Relaxed structures: NaBC

Films of NaBC with (11-20) faces were cut to different thicknesses. Each has the bulk's composition, and bare surfaces. The in-plane lattice was held at the bulk's, and all atoms relaxed.

NaBC (P63/mmc), relaxed in HSE06 (our DFT code):
{"group": "P6_3/mmc", "cell": {"a": 2.799, "c": 8.355}, "sites": [["B", "2c", "1/3", "2/3", 0.25], ["C", "2d", "1/3", "2/3", 0.75], ["Na", "2a", 0, 0, 0]]}

NaBC (P63/mmc), relaxed in r2SCAN+D3(BJ)-ATM (our DFT code):
{"group": "P6_3/mmc", "cell": {"a": 2.801, "c": 8.265}, "sites": [["B", "2c", "1/3", "2/3", 0.25], ["C", "2d", "1/3", "2/3", 0.75], ["Na", "2a", 0, 0, 0]]}

The (11-20) surface of NaBC (P63/mmc), 4.2 Å film, relaxed in HSE06 (our DFT code):
18
Lattice="8.3528 0 0 0 4.8473 0 0 0 15.806" pbc="T T F"
Na 0 2.424 5.816
Na 4.176 2.424 5.816
C 2.088 1.057 6.494
C 6.265 3.791 6.494
B 6.265 0.303 6.869
B 2.088 4.544 6.869
Na 0 0 7.903
Na 4.176 0 7.903
C 6.265 1.407 7.903
B 2.088 1.817 7.903
B 6.265 3.03 7.903
C 2.088 3.441 7.903
B 6.265 0.303 8.937
B 2.088 4.544 8.937
C 2.088 1.057 9.312
C 6.265 3.791 9.312
Na 0 2.424 9.99
Na 4.176 2.424 9.99

The (11-20) surface of NaBC (P63/mmc), 4.2 Å film, relaxed in PBEsol (Quantum ESPRESSO):
18
Lattice="8.3191 0 0 0 4.8619 0 0 0 15.806" pbc="T T F"
Na 0 2.431 5.825
Na 4.16 2.431 5.825
C 2.08 1.022 6.496
C 6.239 3.84 6.496
B 6.239 0.349 6.863
B 2.08 4.513 6.863
Na 0 0 7.903
Na 4.16 0 7.903
C 6.239 1.455 7.903
B 2.08 1.791 7.903
B 6.239 3.071 7.903
C 2.08 3.407 7.903
B 6.239 0.349 8.943
B 2.08 4.513 8.943
C 2.08 1.022 9.31
C 6.239 3.84 9.31
Na 0 2.431 9.981
Na 4.16 2.431 9.981

The (11-20) surface of NaBC (P63/mmc), 4.2 Å film, relaxed in r2SCAN (our DFT code):
18
Lattice="8.3125 0 0 0 4.8618 0 0 0 15.806" pbc="T T F"
Na 0 2.431 5.839
Na 4.156 2.431 5.839
C 2.078 0.999 6.494
C 6.234 3.863 6.494
B 6.234 0.366 6.862
B 2.078 4.496 6.862
Na 0 0 7.903
Na 4.156 0 7.903
C 6.234 1.468 7.903
B 2.078 1.767 7.903
B 6.234 3.094 7.903
C 2.078 3.394 7.903
B 6.234 0.366 8.944
B 2.078 4.496 8.944
C 2.078 0.999 9.312
C 6.234 3.863 9.312
Na 0 2.431 9.967
Na 4.156 2.431 9.967

The (11-20) surface of NaBC (P63/mmc), 4.2 Å film, relaxed in r2SCAN+D3(BJ)-ATM (our DFT code):
18
Lattice="8.2647 0 0 0 4.8507 0 0 0 15.806" pbc="T T F"
Na 0 2.425 5.849
Na 4.132 2.425 5.849
C 2.066 0.982 6.493
C 6.198 3.868 6.493
B 6.198 0.381 6.86
B 2.066 4.47 6.86
Na 0 0 7.903
Na 4.132 0 7.903
C 6.198 1.481 7.903
B 2.066 1.747 7.903
B 6.198 3.103 7.903
C 2.066 3.37 7.903
B 6.198 0.381 8.946
B 2.066 4.47 8.946
C 2.066 0.982 9.313
C 6.198 3.868 9.313
Na 0 2.425 9.957
Na 4.132 2.425 9.957

The (11-20) surface of NaBC (P63/mmc), 5.6 Å film, relaxed in HSE06 (our DFT code):
24
Lattice="8.3528 0 0 0 4.8473 0 0 0 17.209" pbc="T T F"
Na 0 2.424 5.812
Na 4.176 2.424 5.812
C 2.088 0.94 6.515
C 6.265 3.907 6.515
B 6.265 0.41 6.907
B 2.088 4.438 6.907
Na 0 0 7.918
Na 4.176 0 7.918
C 6.265 1.492 7.923
B 2.088 1.767 7.852
B 6.265 3.08 7.852
C 2.088 3.355 7.923
C 2.088 0.931 9.286
Na 0 2.424 9.291
Na 4.176 2.424 9.291
C 6.265 3.916 9.286
B 6.265 0.656 9.357
B 2.088 4.191 9.357
B 2.088 2.014 10.302
B 6.265 2.834 10.302
C 6.265 1.484 10.694
C 2.088 3.364 10.694
Na 0 0 11.397
Na 4.176 0 11.397

The (11-20) surface of NaBC (P63/mmc), 5.6 Å film, relaxed in PBEsol (Quantum ESPRESSO):
24
Lattice="8.3191 0 0 0 4.8619 0 0 0 17.209" pbc="T T F"
Na 0 2.431 5.823
Na 4.16 2.431 5.823
C 2.08 0.918 6.525
C 6.239 3.944 6.525
B 6.239 0.449 6.888
B 2.08 4.413 6.888
Na 0 0 7.913
Na 4.16 0 7.913
C 6.239 1.522 7.92
B 2.08 1.756 7.854
B 6.239 3.106 7.854
C 2.08 3.34 7.92
C 2.08 0.909 9.289
Na 0 2.431 9.296
Na 4.16 2.431 9.296
C 6.239 3.953 9.289
B 6.239 0.675 9.355
B 2.08 4.186 9.355
B 2.08 1.982 10.322
B 6.239 2.88 10.322
C 6.239 1.513 10.684
C 2.08 3.349 10.684
Na 0 0 11.386
Na 4.16 0 11.386

The (11-20) surface of NaBC (P63/mmc), 5.6 Å film, relaxed in r2SCAN (our DFT code):
24
Lattice="8.3125 0 0 0 4.8618 0 0 0 17.209" pbc="T T F"
Na 0 2.431 5.831
Na 4.156 2.431 5.831
C 2.078 0.905 6.523
C 6.234 3.957 6.523
B 6.234 0.453 6.893
B 2.078 4.408 6.893
B 2.078 1.745 7.848
B 6.234 3.117 7.848
Na 0 0 7.922
Na 4.156 0 7.922
C 6.234 1.53 7.914
C 2.078 3.332 7.914
C 2.078 0.901 9.295
Na 0 2.431 9.287
Na 4.156 2.431 9.287
C 6.234 3.961 9.295
B 6.234 0.686 9.361
B 2.078 4.176 9.361
B 2.078 1.977 10.316
B 6.234 2.884 10.316
C 6.234 1.526 10.686
C 2.078 3.336 10.686
Na 0 0 11.378
Na 4.156 0 11.378

The (11-20) surface of NaBC (P63/mmc), 5.6 Å film, relaxed in r2SCAN+D3(BJ)-ATM (our DFT code):
24
Lattice="8.2647 0 0 0 4.8507 0 0 0 17.209" pbc="T T F"
Na 0 2.425 5.842
Na 4.132 2.425 5.842
C 2.066 0.897 6.521
C 6.198 3.954 6.521
B 6.198 0.46 6.892
B 2.066 4.391 6.892
B 2.066 1.734 7.847
B 6.198 3.117 7.847
Na 0 0 7.929
Na 4.132 0 7.929
C 6.198 1.533 7.915
C 2.066 3.318 7.915
C 2.066 0.892 9.294
Na 0 2.425 9.28
Na 4.132 2.425 9.28
C 6.198 3.958 9.294
B 6.198 0.692 9.362
B 2.066 4.159 9.362
B 2.066 1.966 10.317
B 6.198 2.885 10.317
C 6.198 1.528 10.688
C 2.066 3.322 10.688
Na 0 0 11.367
Na 4.132 0 11.367

The (11-20) surface of NaBC (P63/mmc), 7.0 Å film, relaxed in HSE06 (our DFT code):
30
Lattice="8.3528 0 0 0 4.8473 0 0 0 18.612" pbc="T T F"
Na 0 2.424 5.809
Na 4.176 2.424 5.809
C 2.088 0.885 6.529
C 6.265 3.963 6.529
B 6.265 0.469 6.914
B 2.088 4.378 6.914
Na 0 0 7.817
Na 4.176 0 7.817
C 6.265 1.559 7.926
B 2.088 1.692 7.895
B 6.265 3.155 7.895
C 2.088 3.289 7.926
B 6.265 0.698 9.306
C 2.088 0.896 9.306
Na 0 2.424 9.306
Na 4.176 2.424 9.306
C 6.265 3.952 9.306
B 2.088 4.15 9.306
C 6.265 1.559 10.686
B 2.088 1.692 10.717
B 6.265 3.155 10.717
C 2.088 3.289 10.686
Na 0 0 10.795
Na 4.176 0 10.795
B 6.265 0.469 11.698
B 2.088 4.378 11.698
C 2.088 0.885 12.083
C 6.265 3.963 12.083
Na 0 2.424 12.803
Na 4.176 2.424 12.803

The (11-20) surface of NaBC (P63/mmc), 7.0 Å film, relaxed in PBEsol (Quantum ESPRESSO):
30
Lattice="8.3191 0 0 0 4.8619 0 0 0 18.612" pbc="T T F"
Na 0 2.431 5.809
Na 4.16 2.431 5.809
C 2.08 0.869 6.533
C 6.239 3.992 6.533
B 6.239 0.5 6.891
B 2.08 4.362 6.891
Na 0 0 7.814
Na 4.16 0 7.814
C 6.239 1.581 7.923
B 2.08 1.687 7.895
B 6.239 3.175 7.895
C 2.08 3.281 7.923
B 6.239 0.711 9.306
C 2.08 0.884 9.306
Na 0 2.431 9.306
Na 4.16 2.431 9.306
C 6.239 3.978 9.306
B 2.08 4.151 9.306
C 6.239 1.581 10.689
B 2.08 1.687 10.717
B 6.239 3.175 10.717
C 2.08 3.281 10.689
Na 0 0 10.798
Na 4.16 0 10.798
B 6.239 0.5 11.721
B 2.08 4.362 11.721
C 2.08 0.869 12.079
C 6.239 3.992 12.079
Na 0 2.431 12.803
Na 4.16 2.431 12.803

The (11-20) surface of NaBC (P63/mmc), 7.0 Å film, relaxed in r2SCAN (our DFT code):
30
Lattice="8.3125 0 0 0 4.8618 0 0 0 18.612" pbc="T T F"
Na 0 2.431 5.817
Na 4.156 2.431 5.817
C 2.078 0.86 6.531
C 6.234 4.002 6.531
B 6.234 0.501 6.896
B 2.078 4.36 6.896
Na 0 0 7.821
Na 4.156 0 7.821
C 6.234 1.584 7.919
B 2.078 1.679 7.891
B 6.234 3.182 7.891
C 2.078 3.278 7.919
B 6.234 0.716 9.306
C 2.078 0.879 9.306
Na 0 2.431 9.306
Na 4.156 2.431 9.306
C 6.234 3.983 9.306
B 2.078 4.146 9.306
C 6.234 1.584 10.693
B 2.078 1.679 10.721
B 6.234 3.182 10.721
C 2.078 3.278 10.693
Na 0 0 10.791
Na 4.156 0 10.791
B 6.234 0.501 11.716
B 2.078 4.36 11.716
C 2.078 0.86 12.081
C 6.234 4.002 12.081
Na 0 2.431 12.795
Na 4.156 2.431 12.795

The (11-20) surface of NaBC (P63/mmc), 7.0 Å film, relaxed in r2SCAN+D3(BJ)-ATM (our DFT code):
30
Lattice="8.2647 0 0 0 4.8507 0 0 0 18.612" pbc="T T F"
Na 0 2.425 5.833
Na 4.132 2.425 5.833
C 2.066 0.855 6.531
C 6.198 3.996 6.531
B 6.198 0.505 6.896
B 2.066 4.346 6.896
Na 0 0 7.832
Na 4.132 0 7.832
C 6.198 1.585 7.921
B 2.066 1.671 7.892
B 6.198 3.18 7.892
C 2.066 3.266 7.921
B 6.198 0.719 9.306
C 2.066 0.873 9.306
Na 0 2.425 9.306
Na 4.132 2.425 9.306
C 6.198 3.978 9.306
B 2.066 4.132 9.306
C 6.198 1.585 10.691
B 2.066 1.671 10.72
B 6.198 3.18 10.72
C 2.066 3.266 10.691
Na 0 0 10.78
Na 4.132 0 10.78
B 6.198 0.505 11.716
B 2.066 4.346 11.716
C 2.066 0.855 12.081
C 6.198 3.996 12.081
Na 0 2.425 12.779
Na 4.132 2.425 12.779

The (11-20) surface of NaBC (P63/mmc), 8.4 Å film, relaxed in HSE06 (our DFT code):
36
Lattice="8.3528 0 0 0 4.8473 0 0 0 20.015" pbc="T T F"
Na 0 2.424 5.803
Na 4.176 2.424 5.803
C 2.088 0.861 6.536
C 6.265 3.986 6.536
B 6.265 0.494 6.919
B 2.088 4.353 6.919
Na 0 0 7.814
Na 4.176 0 7.814
C 6.265 1.577 7.936
B 2.088 1.672 7.9
B 6.265 3.175 7.9
C 2.088 3.27 7.936
Na 0 2.424 9.219
Na 4.176 2.424 9.219
B 6.265 0.727 9.337
C 2.088 0.87 9.308
C 6.265 3.977 9.308
B 2.088 4.121 9.337
C 6.265 1.553 10.707
B 2.088 1.697 10.678
B 6.265 3.15 10.678
C 2.088 3.294 10.707
Na 0 0 10.796
Na 4.176 0 10.796
C 2.088 0.847 12.079
B 6.265 0.751 12.115
C 6.265 4.001 12.079
B 2.088 4.096 12.115
Na 0 2.424 12.201
Na 4.176 2.424 12.201
B 2.088 1.93 13.097
B 6.265 2.918 13.097
C 6.265 1.562 13.479
C 2.088 3.285 13.479
Na 0 0 14.212
Na 4.176 0 14.212

The (11-20) surface of NaBC (P63/mmc), 8.4 Å film, relaxed in PBEsol (Quantum ESPRESSO):
36
Lattice="8.3191 0 0 0 4.8619 0 0 0 20.015" pbc="T T F"
Na 0 2.431 5.8
Na 4.16 2.431 5.8
C 2.08 0.848 6.543
C 6.239 4.014 6.543
B 6.239 0.524 6.891
B 2.08 4.338 6.891
Na 0 0 7.809
Na 4.16 0 7.809
C 6.239 1.596 7.93
B 2.08 1.672 7.899
B 6.239 3.19 7.899
C 2.08 3.266 7.93
Na 0 2.431 9.221
Na 4.16 2.431 9.221
B 6.239 0.738 9.335
C 2.08 0.861 9.309
C 6.239 4.001 9.309
B 2.08 4.124 9.335
C 6.239 1.57 10.706
B 2.08 1.693 10.681
B 6.239 3.169 10.681
C 2.08 3.292 10.706
Na 0 0 10.794
Na 4.16 0 10.794
C 2.08 0.835 12.085
B 6.239 0.759 12.116
C 6.239 4.027 12.085
B 2.08 4.102 12.116
Na 0 2.431 12.206
Na 4.16 2.431 12.206
B 2.08 1.907 13.124
B 6.239 2.955 13.124
C 6.239 1.583 13.472
C 2.08 3.279 13.472
Na 0 0 14.215
Na 4.16 0 14.215

The (11-20) surface of NaBC (P63/mmc), 8.4 Å film, relaxed in r2SCAN (our DFT code):
36
Lattice="8.3125 0 0 0 4.8618 0 0 0 20.015" pbc="T T F"
Na 0 2.431 5.81
Na 4.156 2.431 5.81
C 2.078 0.84 6.539
C 6.234 4.021 6.539
B 6.234 0.523 6.897
B 2.078 4.339 6.897
Na 0 0 7.818
Na 4.156 0 7.818
C 6.234 1.598 7.926
B 2.078 1.665 7.894
B 6.234 3.196 7.894
C 2.078 3.264 7.926
Na 0 2.431 9.218
Na 4.156 2.431 9.218
B 6.234 0.741 9.336
C 2.078 0.858 9.309
C 6.234 4.004 9.309
B 2.078 4.121 9.336
C 6.234 1.573 10.706
B 2.078 1.69 10.679
B 6.234 3.172 10.679
C 2.078 3.289 10.706
Na 0 0 10.797
Na 4.156 0 10.797
C 2.078 0.833 12.089
B 6.234 0.765 12.121
C 6.234 4.029 12.089
B 2.078 4.096 12.121
Na 0 2.431 12.197
Na 4.156 2.431 12.197
B 2.078 1.908 13.118
B 6.234 2.954 13.118
C 6.234 1.591 13.476
C 2.078 3.271 13.476
Na 0 0 14.205
Na 4.156 0 14.205

The (11-20) surface of NaBC (P63/mmc), 8.4 Å film, relaxed in r2SCAN+D3(BJ)-ATM (our DFT code):
36
Lattice="8.2647 0 0 0 4.8507 0 0 0 20.015" pbc="T T F"
Na 0 2.425 5.827
Na 4.132 2.425 5.827
C 2.066 0.837 6.54
C 6.198 4.013 6.54
B 6.198 0.524 6.898
B 2.066 4.326 6.898
Na 0 0 7.833
Na 4.132 0 7.833
C 6.198 1.597 7.928
B 2.066 1.659 7.896
B 6.198 3.192 7.896
C 2.066 3.254 7.928
Na 0 2.425 9.222
Na 4.132 2.425 9.222
B 6.198 0.743 9.337
C 2.066 0.853 9.31
C 6.198 3.998 9.31
B 2.066 4.108 9.337
C 6.198 1.572 10.705
B 2.066 1.683 10.678
B 6.198 3.168 10.678
C 2.066 3.278 10.705
Na 0 0 10.793
Na 4.132 0 10.793
C 2.066 0.829 12.087
B 6.198 0.767 12.119
C 6.198 4.022 12.087
B 2.066 4.084 12.119
Na 0 2.425 12.182
Na 4.132 2.425 12.182
B 2.066 1.901 13.117
B 6.198 2.95 13.117
C 6.198 1.588 13.475
C 2.066 3.263 13.475
Na 0 0 14.188
Na 4.132 0 14.188
